Relaxed structures: Ba2CaB2Se6

In Ba2CaB2Se6, every Ba atom was replaced by Sr or Pb. Each began in the structure of Ba2CaB2Se6, and the atoms and the lattice relaxed within its symmetry.

Ba2CaB2Se6 (C2/m), relaxed in N12 (VASP):
{"group": "C2/m", "cell": {"a": 11.941, "b": 6.843, "c": 8.318, "beta": 118.92}, "sites": [["B", "4i", 0.0437, 0.5, 0.7498], ["Ba", "4i", 0.2074, 0, 0.7112], ["Ca", "2a", 0, 0, 0], ["Se", "4i", 0.2269, 0.5, 0.848], ["Se", "8j", 0.0512, 0.2565, 0.3034]]}

Sr2CaB2Se6 (C2/m), unstable to distortion according to a learned potential, relaxed in PBEsol (VASP):
{"group": "C2/m", "cell": {"a": 11.561, "b": 6.77, "c": 8.047, "beta": 117.97}, "sites": [["B", "4i", 0.0364, 0.5, 0.7431], ["Ca", "2a", 0, 0, 0], ["Se", "4i", 0.2256, 0.5, 0.8608], ["Se", "8j", 0.0621, 0.2537, 0.3169], ["Sr", "4i", 0.204, 0, 0.7074]]}

Sr2CaB2Se6 (C2/m), unstable to distortion according to a learned potential, relaxed in r2SCAN (VASP):
{"group": "C2/m", "cell": {"a": 11.712, "b": 6.858, "c": 8.141, "beta": 118.13}, "sites": [["B", "4i", 0.0376, 0.5, 0.7458], ["Ca", "2a", 0, 0, 0], ["Se", "4i", 0.2246, 0.5, 0.8621], ["Se", "8j", 0.0601, 0.2569, 0.3132], ["Sr", "4i", 0.2041, 0, 0.7053]]}

Sr2CaB2Se6 (C2/m), unstable to distortion according to a learned potential, relaxed in N12 (VASP):
{"group": "C2/m", "cell": {"a": 11.596, "b": 6.792, "c": 8.084, "beta": 118.07}, "sites": [["B", "4i", 0.0371, 0.5, 0.7465], ["Ca", "2a", 0, 0, 0], ["Se", "4i", 0.2249, 0.5, 0.8629], ["Se", "8j", 0.0611, 0.2559, 0.3134], ["Sr", "4i", 0.2046, 0, 0.707]]}

Pb2CaB2Se6 (C2/m), unstable to distortion according to a learned potential, relaxed in PBEsol (VASP):
{"group": "C2/m", "cell": {"a": 11.377, "b": 7.003, "c": 7.758, "beta": 115.08}, "sites": [["B", "4i", 0.0295, 0.5, 0.755], ["Ca", "2a", 0, 0, 0], ["Pb", "4i", 0.2226, 0, 0.7127], ["Se", "4i", 0.2168, 0.5, 0.8712], ["Se", "8j", 0.0733, 0.2655, 0.3098]]}

Pb2CaB2Se6 (C2/m), unstable to distortion according to a learned potential, relaxed in r2SCAN (VASP):
{"group": "C2/m", "cell": {"a": 11.51, "b": 7.234, "c": 7.915, "beta": 115.36}, "sites": [["B", "4i", 0.0317, 0.5, 0.7662], ["Ca", "2a", 0, 0, 0], ["Pb", "4i", 0.2268, 0, 0.7119], ["Se", "4i", 0.2173, 0.5, 0.8843], ["Se", "8j", 0.0702, 0.2723, 0.2991]]}

Pb2CaB2Se6 (C2/m), unstable to distortion according to a learned potential, relaxed in N12 (VASP):
{"group": "C2/m", "cell": {"a": 11.423, "b": 7.157, "c": 7.97, "beta": 115.34}, "sites": [["B", "4i", 0.0309, 0.5, 0.7699], ["Ca", "2a", 0, 0, 0], ["Pb", "4i", 0.2278, 0, 0.7158], ["Se", "4i", 0.2171, 0.5, 0.8869], ["Se", "8j", 0.0708, 0.2708, 0.2965]]}

Sr2CaB2Se6 (C2/m), held on the lattice of Ba2CaB2Se6, relaxed in HSE06 (VASP):
{"group": "C2/m", "cell": {"a": 12.028, "b": 6.885, "c": 8.414, "beta": 118.67}, "sites": [["B", "4i", 0.0388, 0.5, 0.7508], ["Ca", "2a", 0, 0, 0], ["Se", "4i", 0.2224, 0.5, 0.8646], ["Se", "8j", 0.0573, 0.2576, 0.3077], ["Sr", "4i", 0.2042, 0, 0.7082]]}

Sr2CaB2Se6 (C2/m), held on the lattice of Ba2CaB2Se6, relaxed in PBEsol (VASP):
{"group": "C2/m", "cell": {"a": 11.89, "b": 6.823, "c": 8.244, "beta": 119.0}, "sites": [["B", "4i", 0.0382, 0.5, 0.7463], ["Ca", "2a", 0, 0, 0], ["Se", "4i", 0.2248, 0.5, 0.8613], ["Se", "8j", 0.0593, 0.255, 0.3128], ["Sr", "4i", 0.2038, 0, 0.7081]]}

Sr2CaB2Se6 (C2/m), held on the lattice of Ba2CaB2Se6, relaxed in r2SCAN (VASP):
{"group": "C2/m", "cell": {"a": 12.071, "b": 6.916, "c": 8.364, "beta": 119.13}, "sites": [["B", "4i", 0.0392, 0.5, 0.7492], ["Ca", "2a", 0, 0, 0], ["Se", "4i", 0.2232, 0.5, 0.8621], ["Se", "8j", 0.0573, 0.2581, 0.3087], ["Sr", "4i", 0.2047, 0, 0.7068]]}

Sr2CaB2Se6 (C2/m), held on the lattice of Ba2CaB2Se6, relaxed in N12 (VASP):
{"group": "C2/m", "cell": {"a": 11.941, "b": 6.843, "c": 8.319, "beta": 118.91}, "sites": [["B", "4i", 0.0387, 0.5, 0.7506], ["Ca", "2a", 0, 0, 0], ["Se", "4i", 0.2235, 0.5, 0.8637], ["Se", "8j", 0.0582, 0.257, 0.3083], ["Sr", "4i", 0.2052, 0, 0.7091]]}
